Relaxed structures: Nb6FeSn2

One point defect at a time was put into Nb6FeSn2: Nb vacancy (13-fold site); Sn-on-Nb antisite (14-fold site). The perfect cell has 27 atoms. Its lattice was held, and the atoms relaxed.

A neutral Nb vacancy (13-fold site) in Nb6FeSn2 (P31m), 27-atom cell, relaxed in r2SCAN:
26
Lattice="3.7239 -6.4501 -3.4075 -7.4479 0 -3.4075 3.7239 6.4501 -3.4075" pbc="T T T"
Fe 0.029 0 -10.205
Nb -1.746 0 -8.538
Nb 0.89 -1.538 -8.424
Nb 0.89 1.538 -8.424
Nb -1.45 -2.572 -6.802
Nb -1.45 2.572 -6.802
Fe -0.005 0 -6.723
Sn 3.746 -2.075 -5.248
Sn 3.746 2.075 -5.248
Sn -3.738 -2.15 -5.128
Nb 0.902 -1.614 -5.141
Nb -1.859 0 -5.105
Nb 0.902 1.614 -5.141
Sn -3.738 2.15 -5.128
Sn -0.04 -4.391 -4.968
Sn -0.04 4.391 -4.968
Nb 2.363 -3.896 -3.452
Fe -0.027 0 -3.501
Nb 2.363 3.896 -3.452
Nb -1.554 -2.499 -3.387
Nb -4.518 0 -3.381
Nb 2.929 0 -3.449
Nb -1.554 2.499 -3.387
Nb 0.896 -1.557 -1.731
Nb -1.724 0 -1.724
Nb 0.896 1.557 -1.731

A neutral Nb vacancy (13-fold site) in Nb6FeSn2 (P31m), 27-atom cell, relaxed in PBEsol:
26
Lattice="3.7015 -6.4112 -3.3719 -7.403 0 -3.3719 3.7015 6.4112 -3.3719" pbc="T T T"
Nb -1.741 0 -8.448
Nb 0.89 -1.539 -8.342
Nb 0.89 1.539 -8.342
Nb -1.434 -2.549 -6.729
Fe -0.01 0 -6.663
Nb -1.434 2.549 -6.729
Sn 3.719 -2.058 -5.189
Sn 3.719 2.058 -5.189
Sn -3.715 -2.136 -5.077
Nb 0.893 -1.611 -5.088
Nb -1.85 0 -5.058
Nb 0.893 1.611 -5.088
Sn -3.715 2.136 -5.077
Sn -0.04 -4.37 -4.912
Sn -0.04 4.37 -4.912
Fe -0.029 0 -3.463
Nb 2.356 -3.89 -3.416
Fe -7.356 0 -3.35
Nb -4.504 0 -3.355
Nb 2.878 0 -3.407
Nb 2.356 3.89 -3.416
Nb -1.537 -2.471 -3.349
Nb -1.537 2.471 -3.349
Nb 0.893 -1.556 -1.713
Nb -1.719 0 -1.7
Nb 0.893 1.556 -1.713

A neutral Sn-on-Nb antisite (14-fold site) in Nb6FeSn2 (P31m), 27-atom cell, relaxed in r2SCAN (doubtful: the result may have an error that comes from the set-up or the analysis):
27
Lattice="3.7239 -6.4501 -3.4075 -7.4479 0 -3.4075 3.7239 6.4501 -3.4075" pbc="T T T"
Fe 0.082 0 -10.063
Nb 0.906 -1.593 -8.488
Nb 0.906 1.593 -8.488
Fe -0.039 0 -6.879
Nb -1.503 -2.498 -6.821
Nb 2.888 0 -6.824
Nb -1.503 2.498 -6.821
Sn -0.025 -4.242 -5.125
Sn 3.711 -2.158 -5.129
Sn -3.74 -2.126 -5.088
Nb 0.903 -1.532 -5.148
Nb -1.791 0 -5.116
Nb 5.61 0 -5.142
Nb 0.903 1.532 -5.148
Sn -3.74 2.126 -5.088
Sn 3.711 2.158 -5.129
Sn -0.025 4.242 -5.125
Fe 0.077 0 -3.507
Nb 2.316 -3.928 -3.385
Nb -1.417 -2.461 -3.424
Nb -4.591 0 -3.4
Nb 2.895 0 -3.409
Nb -1.417 2.461 -3.424
Nb 2.316 3.928 -3.385
Nb 0.887 -1.548 -1.687
Sn -1.757 0 -1.664
Nb 0.887 1.548 -1.687

A neutral Sn-on-Nb antisite (14-fold site) in Nb6FeSn2 (P31m), 27-atom cell, relaxed in PBEsol (doubtful: the result may have an error that comes from the set-up or the analysis):
27
Lattice="3.7015 -6.4112 -3.3719 -7.403 0 -3.3719 3.7015 6.4112 -3.3719" pbc="T T T"
Fe 0.086 0 -9.981
Nb 0.896 -1.579 -8.398
Nb 0.896 1.579 -8.398
Fe -0.04 0 -6.774
Nb 2.855 0 -6.756
Nb -1.492 -2.461 -6.748
Nb -1.492 2.461 -6.748
Sn -0.033 -4.212 -5.069
Sn 3.694 -2.144 -5.084
Nb 0.907 -1.538 -5.089
Nb -1.794 0 -5.052
Nb 5.584 0 -5.088
Nb 0.907 1.538 -5.089
Sn 3.694 2.144 -5.084
Sn -0.033 4.212 -5.069
Sn -3.723 -2.12 -5.031
Sn -3.723 2.12 -5.031
Fe 0.082 0 -3.47
Nb 2.315 -3.916 -3.353
Nb -1.412 -2.439 -3.389
Nb -4.563 0 -3.36
Nb 2.879 0 -3.376
Nb -1.412 2.439 -3.389
Nb 2.315 3.916 -3.353
Nb 0.886 -1.541 -1.677
Sn -1.762 0 -1.656
Nb 0.886 1.541 -1.677
